Computed properties of InSeO3H (P-1)

This crystal was built from InSeO3F (P-1) by replacing F by H.

GPAW relaxed the cell in PBEsol, with GPAW's PBE PAW data sets, plane waves to 800 eV, Gaussian smearing of 0.02 eV. That geometry also served for the hybrid HSE06 (VASP). A copy was also relaxed with the machine-learned potential SevenNet-0.

Computing times, on virtual CPUs of a shared Intel Xeon server
Method | k-points | One run
PBEsol (GPAW) | 6×4×4 | 3.3 min on 4 CPUs
r2SCAN (VASP) | 6×4×4 | not given
B1WC (VASP) | 3×2×2 | not given
HSE06 (VASP) | 3×2×2 | not given
SevenNet-0 | n/a | under 1 s on 1 CPU
One run is the wall time to compute the 12-atom cell from scratch, at fixed geometry with those k-points, plus any analysis of its bands, orbitals and charges, which differs between methods.

The cell's proportions changed by 25% as it relaxed.

The crystal is triclinic (P-1). Its primitive cell in POSCAR format:
InSeO3H
1.0
3.7918 0.2278 -0.0777
-0.3298 6.6466 -0.2603
-0.9139 -1.0323 6.4024
O H Se In
6 2 2 2
Direct
0.0431 0.8464 0.11
0.9569 0.1536 0.89
0.1184 0.5034 0.2678
0.8816 0.4966 0.7322
0.2496 0.1749 0.5622
0.7504 0.8251 0.4378
0.4643 0.8185 0.777
0.5357 0.1815 0.223
0.2106 0.3286 0.7945
0.7894 0.6714 0.2055
0.0173 0.1764 0.2451
0.9827 0.8236 0.7549

In has 2 H at 1.81 to 2.00 and 4 O at 2.12 to 2.27 Å; Se has 3 O at 1.69 to 1.78 Å.

Property | Method and value
Band gap (eV) | PBEsol gives 2.25, HSE06 gives 3.63
Formation energy (eV/atom) | PBEsol gives −0.800, SevenNet-0 gives −0.765
Volume per atom (Å³) | PBEsol gives 13.36, SevenNet-0 gives 14.50
Bulk modulus (GPa) | SevenNet-0 gives 32
Harmonic-mean electron mass (m_e) | PBEsol gives 0.633
Harmonic-mean hole mass (m_e) | PBEsol gives 1.03

In PBEsol the gap is indirect; the valence edge is mainly O p and H s; the conduction edge is mainly In s and O p.

At 0 K, SevenNet-0 finds no imaginary vibration in a supercell of 24 atoms.